TaTe5 (Cmcm)

The starting structure is a calculated one from the Alexandria database (agm002190342).

Method
Our DFT code relaxed the cell in r2SCAN+D3(BJ), with our DFT code's soft PAW datasets, plane waves to 500 eV, Gaussian smearing of 0.1 eV. That geometry also served for the hybrid HSE06+D3(BJ) (our DFT code). A copy was also relaxed with rVV10 (our DFT code).

Computing times, on virtual CPUs of a shared Intel Xeon server
Method | k-points | One run
r2SCAN+D3(BJ) (our DFT code) | 8×8×2 | 2.2 min on 2 CPUs
r2SCAN+D3(BJ) (VASP) | 8×8×2 | not given
rVV10 (our DFT code) | 8×8×2 | 85 s on 2 CPUs
v2-sregTM (VASP) | 8×8×2 | not given
r2SCAN+D3(BJ)-ATM (our DFT code) | 8×8×2 | 2 min on 2 CPUs
HSE06+D3(BJ) (our DFT code) | 8×8×2 | 97 s on 12 CPUs
One run is the wall time to compute the 12-atom cell from scratch, at fixed geometry with those k-points, plus any analysis of its bands, orbitals and charges, which differs between methods.

HSE06+D3(BJ) tends to make a metal's bands too wide and its moments too large, so a GGA is often nearer to measurement. The density of states is a broadened average over interpolated bands, and can be 20% or more from the value at the Fermi level itself.

Properties
Property | Method and value
Formation energy (eV/atom) | r2SCAN+D3(BJ) gives −0.179, rVV10 gives −0.087
Volume per atom (Å³) | r2SCAN+D3(BJ) gives 31.32, rVV10 gives 32.18
Bulk modulus (GPa) | rVV10 gives 28
Density of states within 0.4 eV of E_F (states/eV per atom) | r2SCAN+D3(BJ) gives 0.45, HSE06+D3(BJ) gives 0.39, rVV10 gives 0.54
Shear modulus (GPa) | rVV10 gives 11
Highest phonon at Γ (cm⁻¹) | rVV10 gives 187

It has no band gap in r2SCAN+D3(BJ), and the states at the Fermi level are mainly Te p and Ta d. It has none in HSE06+D3(BJ) either.

Stability
At 0 K, rVV10 finds no imaginary vibration at the zone centre.

Structure
data_TaTe5
_symmetry_space_group_name_H-M 'Cmcm'
_symmetry_Int_Tables_number 63
_cell_length_a 3.784
_cell_length_b 14.248
_cell_length_c 13.942
_cell_angle_alpha 90
_cell_angle_beta 90
_cell_angle_gamma 90
loop_
_atom_site_label
_atom_site_fract_x
_atom_site_fract_y
_atom_site_fract_z
Te1 0 0.1525 0.25
Te2 0 0.7015 0.0664
Te3 0 0.4174 0.15
Ta1 0 0.1983 0.75